Relaxed structures: Pt2Ga3

The amount of Sn in Pt2Ga3 was varied, by putting it in place of one Ga atom (11-fold site) in cells of 30, 15 and 10 atoms. In each cell the atoms and the lattice relaxed.

Sn substituting for Ga (11-fold site) in Pt2Ga3 (P-3m1), 5.56% Sn, relaxed in PBEsol (GPAW):
{"group": "P31m", "cell": {"a": 7.381, "c": 10.542}, "sites": [["Ga", "1a", 0, 0, 0.1775], ["Ga", "2b", "1/3", "2/3", 0.1785], ["Ga", "2b", "1/3", "2/3", 0.6773], ["Ga", "3c", 0, 0.3325, 0.0031], ["Ga", "3c", 0, 0.3329, 0.4926], ["Ga", "3c", 0, 0.6538, 0.8243], ["Ga", "3c", 0, 0.6651, 0.3209], ["Pt", "1a", 0, 0, 0.4133], ["Pt", "1a", 0, 0, 0.9287], ["Pt", "2b", "1/3", "2/3", 0.4182], ["Pt", "2b", "1/3", "2/3", 0.9188], ["Pt", "3c", 0, 0.6617, 0.5809], ["Pt", "3c", 0, 0.664, 0.0825], ["Sn", "1a", 0, 0, 0.6818]]}

Sn substituting for Ga (11-fold site) in Pt2Ga3 (P-3m1), 11.1% Sn, relaxed in PBEsol (GPAW):
15
Lattice="4.2909 0 5.2799 -2.1454 3.716 5.2799 -2.1454 -3.716 5.2799" pbc="T T T"
Ga 0.002 0.004 0.045
Ga -0.004 -0.001 5.325
Pt -2.145 -1.239 6.031
Pt 2.145 -1.239 6.145
Pt 0 2.477 6.195
Ga 0.076 -2.522 7.137
Ga 2.069 1.195 7.137
Ga -2.145 1.327 7.137
Sn -2.145 -1.239 8.642
Ga 2.145 -1.239 8.674
Ga 0 2.477 8.719
Pt 0.02 -2.502 9.695
Pt 2.115 1.234 9.695
Pt -2.134 1.268 9.695
Ga 0.003 -0.004 10.605

Sn substituting for Ga (11-fold site) in Pt2Ga3 (P-3m1), 16.7% Sn, relaxed in PBEsol (GPAW):
10
Lattice="4.3115 0 0 -2.1557 3.7338 0 0 0 10.6049" pbc="T T T"
Pt 0 2.489 0.773
Ga 2.156 1.245 1.772
Sn 0 2.489 3.407
Pt 2.156 1.245 4.47
Ga 0 0 5.51
Pt 0 2.489 6.226
Ga 2.156 1.245 7.21
Ga 0 2.489 8.729
Pt 2.156 1.245 9.718
Ga 0 0 10.513
